Relaxed structures: Pb2Cd3SeTe4

Hydrostatic pressure was applied to Pb2Cd3SeTe4. The atoms and the lattice relaxed at each pressure.

Pb2Cd3SeTe4 (I4mm), unstable to distortion according to a learned potential, relaxed in SOGGA11 (VASP):
{"group": "I4mm", "cell": {"a": 4.385, "c": 30.384}, "sites": [["Cd", "2a", 0, 0, 0.2006], ["Cd", "2a", 0, 0, 0.4011], ["Cd", "2a", 0, 0, 0.6045], ["Pb", "2a", 0, 0, 0.0008], ["Pb", "2a", 0, 0, 0.793], ["Se", "2a", 0, 0, 0.6963], ["Te", "2a", 0, 0, 0.1048], ["Te", "2a", 0, 0, 0.2987], ["Te", "2a", 0, 0, 0.5026], ["Te", "2a", 0, 0, 0.8976]]}

Pb2Cd3SeTe4 (I4mm), at 1.5 GPa, relaxed in r2SCAN (VASP):
{"group": "I4mm", "cell": {"a": 4.384, "c": 30.283}, "sites": [["Cd", "2a", 0, 0, 0.2001], ["Cd", "2a", 0, 0, 0.4015], ["Cd", "2a", 0, 0, 0.6051], ["Pb", "2a", 0, 0, 0.001], ["Pb", "2a", 0, 0, 0.792], ["Se", "2a", 0, 0, 0.6962], ["Te", "2a", 0, 0, 0.106], ["Te", "2a", 0, 0, 0.2967], ["Te", "2a", 0, 0, 0.5032], ["Te", "2a", 0, 0, 0.8981]]}

Pb2Cd3SeTe4 (I4mm), at 1.5 GPa, relaxed in PBEsol (VASP):
{"group": "I4mm", "cell": {"a": 4.327, "c": 29.899}, "sites": [["Cd", "2a", 0, 0, 0.2007], ["Cd", "2a", 0, 0, 0.4014], ["Cd", "2a", 0, 0, 0.6042], ["Pb", "2a", 0, 0, 0.001], ["Pb", "2a", 0, 0, 0.7922], ["Se", "2a", 0, 0, 0.6959], ["Te", "2a", 0, 0, 0.1059], ["Te", "2a", 0, 0, 0.2977], ["Te", "2a", 0, 0, 0.5032], ["Te", "2a", 0, 0, 0.8979]]}

Pb2Cd3SeTe4 (I4mm), at 1.5 GPa, relaxed in SOGGA11 (VASP):
{"group": "I4mm", "cell": {"a": 4.343, "c": 30.134}, "sites": [["Cd", "2a", 0, 0, 0.2007], ["Cd", "2a", 0, 0, 0.4012], ["Cd", "2a", 0, 0, 0.6042], ["Pb", "2a", 0, 0, 0.0008], ["Pb", "2a", 0, 0, 0.793], ["Se", "2a", 0, 0, 0.6963], ["Te", "2a", 0, 0, 0.1047], ["Te", "2a", 0, 0, 0.2989], ["Te", "2a", 0, 0, 0.5026], ["Te", "2a", 0, 0, 0.8976]]}

Pb2Cd3SeTe4 (I4mm), at 3 GPa, relaxed in r2SCAN (VASP):
{"group": "I4mm", "cell": {"a": 4.344, "c": 30.044}, "sites": [["Cd", "2a", 0, 0, 0.2003], ["Cd", "2a", 0, 0, 0.4013], ["Cd", "2a", 0, 0, 0.6047], ["Pb", "2a", 0, 0, 0.0011], ["Pb", "2a", 0, 0, 0.7922], ["Se", "2a", 0, 0, 0.6962], ["Te", "2a", 0, 0, 0.1058], ["Te", "2a", 0, 0, 0.2972], ["Te", "2a", 0, 0, 0.5031], ["Te", "2a", 0, 0, 0.8981]]}

Pb2Cd3SeTe4 (I4mm), at 3 GPa, relaxed in PBEsol (VASP):
{"group": "I4mm", "cell": {"a": 4.289, "c": 29.678}, "sites": [["Cd", "2a", 0, 0, 0.2009], ["Cd", "2a", 0, 0, 0.4014], ["Cd", "2a", 0, 0, 0.6038], ["Pb", "2a", 0, 0, 0.001], ["Pb", "2a", 0, 0, 0.7923], ["Se", "2a", 0, 0, 0.6958], ["Te", "2a", 0, 0, 0.1057], ["Te", "2a", 0, 0, 0.2981], ["Te", "2a", 0, 0, 0.5031], ["Te", "2a", 0, 0, 0.8978]]}

Pb2Cd3SeTe4 (I4mm), at 3 GPa, relaxed in SOGGA11 (VASP):
{"group": "I4mm", "cell": {"a": 4.306, "c": 29.913}, "sites": [["Cd", "2a", 0, 0, 0.2008], ["Cd", "2a", 0, 0, 0.4012], ["Cd", "2a", 0, 0, 0.6039], ["Pb", "2a", 0, 0, 0.0007], ["Pb", "2a", 0, 0, 0.793], ["Se", "2a", 0, 0, 0.6963], ["Te", "2a", 0, 0, 0.1046], ["Te", "2a", 0, 0, 0.2992], ["Te", "2a", 0, 0, 0.5026], ["Te", "2a", 0, 0, 0.8976]]}

Pb2Cd3SeTe4 (I4mm), at 4.5 GPa, relaxed in r2SCAN (VASP):
{"group": "I4mm", "cell": {"a": 4.309, "c": 29.83}, "sites": [["Cd", "2a", 0, 0, 0.2005], ["Cd", "2a", 0, 0, 0.4013], ["Cd", "2a", 0, 0, 0.6043], ["Pb", "2a", 0, 0, 0.0011], ["Pb", "2a", 0, 0, 0.7924], ["Se", "2a", 0, 0, 0.6961], ["Te", "2a", 0, 0, 0.1057], ["Te", "2a", 0, 0, 0.2976], ["Te", "2a", 0, 0, 0.503], ["Te", "2a", 0, 0, 0.898]]}

Pb2Cd3SeTe4 (I4mm), at 4.5 GPa, relaxed in PBEsol (VASP):
{"group": "I4mm", "cell": {"a": 4.256, "c": 29.478}, "sites": [["Cd", "2a", 0, 0, 0.2011], ["Cd", "2a", 0, 0, 0.4015], ["Cd", "2a", 0, 0, 0.6036], ["Pb", "2a", 0, 0, 0.001], ["Pb", "2a", 0, 0, 0.7923], ["Se", "2a", 0, 0, 0.6958], ["Te", "2a", 0, 0, 0.1056], ["Te", "2a", 0, 0, 0.2985], ["Te", "2a", 0, 0, 0.5029], ["Te", "2a", 0, 0, 0.8978]]}

Pb2Cd3SeTe4 (I4mm), at 4.5 GPa, relaxed in SOGGA11 (VASP):
{"group": "I4mm", "cell": {"a": 4.275, "c": 29.717}, "sites": [["Cd", "2a", 0, 0, 0.2009], ["Cd", "2a", 0, 0, 0.4013], ["Cd", "2a", 0, 0, 0.6038], ["Pb", "2a", 0, 0, 0.0007], ["Pb", "2a", 0, 0, 0.793], ["Se", "2a", 0, 0, 0.6963], ["Te", "2a", 0, 0, 0.1045], ["Te", "2a", 0, 0, 0.2993], ["Te", "2a", 0, 0, 0.5026], ["Te", "2a", 0, 0, 0.8975]]}

Pb2Cd3SeTe4 (I4mm), at 6 GPa, relaxed in r2SCAN (VASP):
{"group": "I4mm", "cell": {"a": 4.277, "c": 29.638}, "sites": [["Cd", "2a", 0, 0, 0.2007], ["Cd", "2a", 0, 0, 0.4013], ["Cd", "2a", 0, 0, 0.6041], ["Pb", "2a", 0, 0, 0.0011], ["Pb", "2a", 0, 0, 0.7924], ["Se", "2a", 0, 0, 0.6961], ["Te", "2a", 0, 0, 0.1056], ["Te", "2a", 0, 0, 0.298], ["Te", "2a", 0, 0, 0.5029], ["Te", "2a", 0, 0, 0.898]]}

Pb2Cd3SeTe4 (I4mm), at 6 GPa, relaxed in PBEsol (VASP):
{"group": "I4mm", "cell": {"a": 4.227, "c": 29.297}, "sites": [["Cd", "2a", 0, 0, 0.2012], ["Cd", "2a", 0, 0, 0.4015], ["Cd", "2a", 0, 0, 0.6033], ["Pb", "2a", 0, 0, 0.001], ["Pb", "2a", 0, 0, 0.7923], ["Se", "2a", 0, 0, 0.6957], ["Te", "2a", 0, 0, 0.1056], ["Te", "2a", 0, 0, 0.2988], ["Te", "2a", 0, 0, 0.5028], ["Te", "2a", 0, 0, 0.8977]]}

Pb2Cd3SeTe4 (I4mm), at 6 GPa, relaxed in SOGGA11 (VASP):
{"group": "I4mm", "cell": {"a": 4.245, "c": 29.532}, "sites": [["Cd", "2a", 0, 0, 0.201], ["Cd", "2a", 0, 0, 0.4014], ["Cd", "2a", 0, 0, 0.6036], ["Pb", "2a", 0, 0, 0.0007], ["Pb", "2a", 0, 0, 0.793], ["Se", "2a", 0, 0, 0.6963], ["Te", "2a", 0, 0, 0.1045], ["Te", "2a", 0, 0, 0.2995], ["Te", "2a", 0, 0, 0.5026], ["Te", "2a", 0, 0, 0.8974]]}
